Relaxed structures: ZnHgAs2P2

The Hg and Zn atoms of ZnHgAs2P2 were arranged in different patterns on the sites that they share. All patterns used one cell of 12 atoms with 4 of these sites, and the atoms and the lattice relaxed.

ZnHgAs2P2 (P1), C2 order with 67% unlike pairs, relaxed in PBEsol (VASP):
12
Lattice="3.5579 -3.8435 -2.2133 3.7872 4.0525 2.2183 3.5637 -3.8402 6.6438" pbc="T T T"
As 3.913 -3.761 -1.148
P 5.372 -2.39 0.047
P 1.866 -1.363 0.039
Zn 3.616 -1.866 1.603
P 5.427 -5.205 2.255
Hg 7.272 -1.746 2.827
As 3.916 -3.759 3.281
As 3.333 0.017 3.287
Zn 7.177 -5.708 3.818
P 5.375 -2.388 4.476
As 6.894 -3.825 5.502
Hg 7.275 -1.744 7.256

ZnHgAs2P2 (C2), C2 order with 83% unlike pairs, relaxed in PBEsol (VASP):
{"group": "C2", "cell": {"a": 9.024, "b": 7.338, "c": 8.892, "beta": 119.29}, "sites": [["As", "2a", 0, 0.0437, 0], ["As", "2b", 0, 0.0366, 0.5], ["As", "4c", 0.0133, 0.4446, 0.7428], ["Hg", "4c", 0.2231, 0.5255, 0.1769], ["P", "4c", 0.1778, 0.2448, 0.4654], ["P", "4c", 0.1812, 0.2493, 0.9704], ["Zn", "4c", 0.2384, 0.9956, 0.3218]]}

ZnHgAs2P2 (C2), C2 order with 50% unlike pairs, relaxed in PBEsol (VASP):
{"group": "C2", "cell": {"a": 9.032, "b": 7.325, "c": 8.91, "beta": 119.93}, "sites": [["As", "2a", 0, 0.476, 0], ["As", "2b", 0, 0.4826, 0.5], ["As", "4c", 0.0106, 0.0747, 0.2709], ["Hg", "4c", 0.2203, 0.9889, 0.05], ["P", "4c", 0.1803, 0.267, 0.7013], ["P", "4c", 0.1807, 0.2781, 0.223], ["Zn", "4c", 0.2357, 0.5223, 0.422]]}
